Cubic ScHfAl4 from first principles

The starting structure is a calculated one from the Alexandria database (agm001170357).

How was it computed?
We optimised the atoms and lattice with plane-wave r2SCAN in VASP, keeping the symmetry. We then ran RPA@r2SCAN (VASP) on the result. For comparison we relaxed it with PBEsol (VASP) and the machine-learned potential PET-OMAD-S.

Computing times, on virtual CPUs of a shared AMD EPYC server
Method | k-points | One run
r2SCAN (VASP) | 10×10×10 | not given
PBEsol (VASP) | 10×10×10 | not given
MN12-L (VASP) | 10×10×10 | not given
LAK (VASP) | 10×10×10 | not given
HSE06 (our DFT code) | 8×8×8 | 33 s on 6 CPUs
HISS+SOC (our DFT code) | 8×8×8 | 2.4 min on 16 CPUs
RPA@r2SCAN (VASP) | n/a | not given
PET-OMAD-S | n/a | under 1 s on 1 CPU
One run is the wall time to compute the 6-atom cell from scratch, at fixed geometry with those k-points, plus any analysis of its bands, orbitals and charges, which differs between methods. The RPA's time for a cell covers about twenty starts of its program, on the primitive cell and several k-meshes, which count as one run.

The RPA's numerical error is about 5 meV per atom in a crystal with a clear gap and 15 in one without, or at times three times that, so it doesn't resolve smaller differences. Optical values are for the mean permittivity over polarisations, from direct transitions, broadened by 0.1 eV or more, and lack excitons, local fields and phonons. They have a k-mesh of their own (16×16×16), which can leave them a few per cent off. Free electrons have Gaussian fillings of 0.2 eV here, and an assumed damping of 0.1 eV. In tests on known metals, the reflectance of orange or red light was typically 5 points off, but up to 30 in coloured ones such as copper and gold. In tests on known crystals, the index and extinction at 193 nm were typically 0.1 off, and at times 0.6.

What does the calculation predict?
Property | r2SCAN | PBEsol | RPA@r2SCAN | PET-OMAD-S
Formation energy (eV/atom) | −0.521 | −0.466 | −0.464 | −0.456
Volume per atom (Å³) | 17.44 | 17.29 | n/a | 17.26
Reflectance at 589 nm (%) | 63.8 | 64.4 | n/a | n/a
Refractive index at 589 nm | 4.24 | 3.85 | n/a | n/a
Extinction coefficient at 193 nm | 2.65 | 2.95 | n/a | n/a
Bulk modulus (GPa) | n/a | 109 | n/a | 98

It has no band gap in r2SCAN, and the states at the Fermi level are mainly Hf d and Sc d. It has none in HSE06 or HISS+SOC either.

What is known of its stability?
At 0 K, PBEsol finds no imaginary vibration at the zone centre.

Where are the atoms?
The crystal is cubic (F-43m). Its primitive cell in POSCAR format:
ScHfAl4
1.0
0 3.7399 3.7399
3.7399 0 3.7399
3.7399 3.7399 0
Al Sc Hf
4 1 1
Direct
0.3752 0.8744 0.3752
0.3752 0.3752 0.8744
0.3752 0.3752 0.3752
0.8744 0.3752 0.3752
0 0 0
0.75 0.75 0.75